Relaxed structures: Sc4Rh2CoPd

In Sc4Rh2CoPd, a fraction x of the Pd atoms was replaced by Ni. Every composition used one cell of 16 atoms with 2 of these sites, and the atoms and the lattice relaxed.

Sc4Rh2CoPd (C2/m), relaxed in r2SCAN (VASP):
{"group": "C2/m", "cell": {"a": 7.875, "b": 4.54, "c": 7.866, "beta": 109.6}, "sites": [["Co", "2a", 0, 0, 0], ["Pd", "2d", 0, 0.5, 0.5], ["Rh", "4i", 0.25, 0, 0.7505], ["Sc", "4i", 0.122, 0, 0.3654], ["Sc", "4i", 0.1276, 0.5, 0.8834]]}

Sc4Rh2CoPd (C2/m), relaxed in PBEsol (VASP):
{"group": "C2/m", "cell": {"a": 7.808, "b": 4.498, "c": 7.795, "beta": 109.64}, "sites": [["Co", "2a", 0, 0, 0], ["Pd", "2d", 0, 0.5, 0.5], ["Rh", "4i", 0.2496, 0, 0.7495], ["Sc", "4i", 0.1219, 0, 0.365], ["Sc", "4i", 0.1277, 0.5, 0.8836]]}

Sc8Rh4Co2NiPd (P2/m), relaxed in PBEsol (VASP):
{"group": "P2/m", "cell": {"a": 7.761, "b": 4.471, "c": 7.773, "beta": 109.76}, "sites": [["Co", "1a", 0, 0, 0], ["Co", "1f", 0, 0.5, 0.5], ["Ni", "1e", 0.5, 0.5, 0], ["Pd", "1g", 0.5, 0, 0.5], ["Rh", "2m", 0.2507, 0, 0.7507], ["Rh", "2n", 0.2508, 0.5, 0.2504], ["Sc", "2m", 0.1171, 0, 0.3716], ["Sc", "2m", 0.3695, 0, 0.1189], ["Sc", "2n", 0.1215, 0.5, 0.8751], ["Sc", "2n", 0.368, 0.5, 0.6278]]}

Sc4Rh2CoNi (C2/m), relaxed in r2SCAN (VASP):
{"group": "C2/m", "cell": {"a": 7.798, "b": 4.489, "c": 7.788, "beta": 109.72}, "sites": [["Co", "2a", 0, 0, 0], ["Ni", "2d", 0, 0.5, 0.5], ["Rh", "4i", 0.2495, 0, 0.7493], ["Sc", "4i", 0.1243, 0, 0.3723], ["Sc", "4i", 0.1257, 0.5, 0.8775]]}

Sc4Rh2CoNi (C2/m), relaxed in PBEsol (VASP):
{"group": "C2/m", "cell": {"a": 7.726, "b": 4.449, "c": 7.718, "beta": 109.67}, "sites": [["Co", "2a", 0, 0, 0], ["Ni", "2d", 0, 0.5, 0.5], ["Rh", "4i", 0.2494, 0, 0.749], ["Sc", "4i", 0.1242, 0, 0.3721], ["Sc", "4i", 0.1257, 0.5, 0.8778]]}
